Relaxed structures: InGaAsSb

Films of InGaAsSb with (11-20) faces were cut to different thicknesses. Each has the bulk's composition, and bare surfaces. Indices refer to the conventional cell of the ordered crystal (P3m1). The in-plane lattice was held at the bulk's, and all atoms relaxed.

The (11-20) surface of InGaAsSb (P3m1), 4.3 Å film, relaxed in PBEsol (VASP):
8
Lattice="7.0897 0 0 0 7.449 0 0 0 15.1514" pbc="T T F"
Sb 2.54 6.303 6.197
As 5.868 1.132 6.265
Ga 3.674 0.972 7.251
In 7.06 6.491 7.279
In 7.06 2.767 7.872
Ga 3.674 4.696 7.901
As 5.868 4.857 8.886
Sb 2.54 2.578 8.954

The (11-20) surface of InGaAsSb (P3m1), 6.5 Å film, relaxed in PBEsol (VASP):
12
Lattice="7.0897 0 0 0 7.449 0 0 0 17.3028" pbc="T T F"
Sb 2.669 6.019 6.233
As 5.958 1.389 6.293
In 0.007 6.577 6.905
Ga 3.702 0.862 6.961
In 6.723 2.375 8.651
Sb 2.523 2.545 8.651
As 5.912 4.954 8.651
Ga 3.413 5.128 8.651
Ga 3.702 0.862 10.342
In 0.007 6.577 10.397
As 5.958 1.389 11.009
Sb 2.669 6.019 11.07

The (11-20) surface of InGaAsSb (P3m1), 8.6 Å film, relaxed in PBEsol (VASP):
16
Lattice="7.0897 0 0 0 7.449 0 0 0 19.4542" pbc="T T F"
Sb 2.67 6.068 6.214
As 5.977 1.336 6.299
Ga 3.744 0.845 7.048
In 0.056 6.586 7.046
Ga 3.453 5.054 8.544
In 6.799 2.432 8.552
Sb 2.564 2.529 8.691
As 5.931 4.946 8.683
As 5.931 1.221 10.771
Sb 2.564 6.253 10.764
Ga 3.453 1.329 10.91
In 6.799 6.156 10.902
In 0.056 2.862 12.408
Ga 3.744 4.57 12.406
Sb 2.67 2.344 13.241
As 5.977 5.06 13.155
